Relaxed structures: Hf4S7Se

In Hf4S7Se, one S atom in 21 (site 2 of 3) was replaced by P, Cl or As. All runs used one cell of 36 atoms, in which the atoms and the lattice relaxed.

P substituting for S (site 2 of 3) in Hf4S7Se (P3m1), 1 in 21, relaxed in PBE+D3(BJ):
{"group": "R3", "cell": {"a": 12.542, "c": 17.235}, "sites": [["Hf", "9b", 0.0001, 0.8378, 0.9966], ["Hf", "9b", 0.0001, 0.3334, 0.3336], ["Hf", "9b", 0.0007, 0.8346, 0.6657], ["Hf", "9b", 0.1662, 0.1653, 0.3327], ["P", "3a", 0, 0, 0.9094], ["S", "3a", 0, 0, 0.2483], ["S", "3a", 0, 0, 0.5815], ["S", "9b", 0, 0.1659, 0.7509], ["S", "9b", 0.0001, 0.5007, 0.9162], ["S", "9b", 0.0001, 0.1668, 0.4173], ["S", "9b", 0.0016, 0.5002, 0.2488], ["S", "9b", 0.1664, 0.4996, 0.7498], ["S", "9b", 0.1665, 0.3351, 0.9156], ["Se", "9b", 0.0008, 0.6668, 0.7597]]}

Cl substituting for S (site 2 of 3) in Hf4S7Se (P3m1), 1 in 21, relaxed in PBE+D3(BJ):
{"group": "R3", "cell": {"a": 12.502, "c": 17.576}, "sites": [["Cl", "3a", 0, 0, 0.9148], ["Hf", "9b", 0.0002, 0.3329, 0.9998], ["Hf", "9b", 0.0016, 0.837, 0.3307], ["Hf", "9b", 0.159, 0.6667, 0.6702], ["Hf", "9b", 0.1647, 0.1631, 0.6638], ["S", "3a", 0, 0, 0.2463], ["S", "3a", 0, 0, 0.5795], ["S", "9b", 0, 0.4985, 0.9157], ["S", "9b", 0.0001, 0.165, 0.082], ["S", "9b", 0.0001, 0.1663, 0.7482], ["S", "9b", 0.002, 0.5024, 0.5837], ["S", "9b", 0.1662, 0.0002, 0.415], ["S", "9b", 0.1666, 0.8312, 0.5838], ["Se", "9b", 0.0034, 0.67, 0.4268]]}

As substituting for S (site 2 of 3) in Hf4S7Se (P3m1), 1 in 21, spin-polarized, relaxed in PBE+D3(BJ):
{"group": "R3", "cell": {"a": 12.542, "c": 17.324}, "sites": [["As", "3a", 0, 0, 0.903], ["Hf", "9b", 0.0001, 0.8356, 0.9984], ["Hf", "9b", 0.0001, 0.3336, 0.0005], ["Hf", "9b", 0.0005, 0.8346, 0.6649], ["Hf", "9b", 0.1659, 0.1652, 0.3327], ["S", "3a", 0, 0, 0.2488], ["S", "3a", 0, 0, 0.5812], ["S", "9b", 0.0001, 0.1667, 0.4172], ["S", "9b", 0.0002, 0.1655, 0.7502], ["S", "9b", 0.0005, 0.5004, 0.9165], ["S", "9b", 0.0012, 0.4999, 0.2494], ["S", "9b", 0.1665, 0.4997, 0.7498], ["S", "9b", 0.1666, 0.3349, 0.9163], ["Se", "9b", 0.0005, 0.6667, 0.4264]]}
